Monoclinic TiVCo2Si2 from first principles

The starting structure is that of TiCoSi (Pnma), with 1/2 of the Ti replaced by V in one ordered arrangement.

Method
GPAW relaxed the cell in PBE, with GPAW's PBE PAW data sets, plane waves to 650 eV, Gaussian smearing of 0.1 eV. A copy was also relaxed with the machine-learned potential PET-OMat-S.

Computing times, on virtual CPUs of a shared server
Method | k-points | One run
PBE (GPAW) | 5×9×5 | 2.5 min on 8 CPUs
PET-OMat-S | n/a | under 1 s on 1 CPU
One run is the wall time to compute the 12-atom cell from scratch, at fixed geometry with those k-points, plus any analysis of its bands, orbitals and charges, which differs between methods.

The density of states is a broadened average over interpolated bands, and can be 20% or more from the value at the Fermi level itself. The properties listed below are for a state with no moment on Co.

Properties
Property | Method and value
Formation energy (eV/atom) | PBE gives −0.699, PET-OMat-S gives −0.708
Volume per atom (Å³) | PBE gives 12.59, PET-OMat-S gives 12.53
Bulk modulus (GPa) | PET-OMat-S gives 188
Density of states within 0.4 eV of E_F (states/eV per atom) | PBE gives 0.79

It has no band gap in PBE, and the states at the Fermi level are mainly Co d and V d.

Stability
At 0 K, PET-OMat-S finds no imaginary vibration in a supercell of 24 atoms.

Structure
The crystal is monoclinic (P21/m). Its primitive cell in extended XYZ format, in Å:
12
Lattice="6.033 0 -0.0396 0 3.6473 0 -0.0439 0 6.8644" pbc="T T T"
Si 4.32 2.735 5.985
Si 4.574 0.912 2.606
Si 1.416 2.735 4.219
Si 1.67 0.912 0.84
Ti 0.099 0.912 5.56
Ti 5.891 2.735 1.265
V 2.879 2.735 2.182
V 3.111 0.912 4.643
Co 3.899 0.912 0.381
Co 2.09 2.735 6.444
Co 0.843 0.912 2.988
Co 5.146 2.735 3.837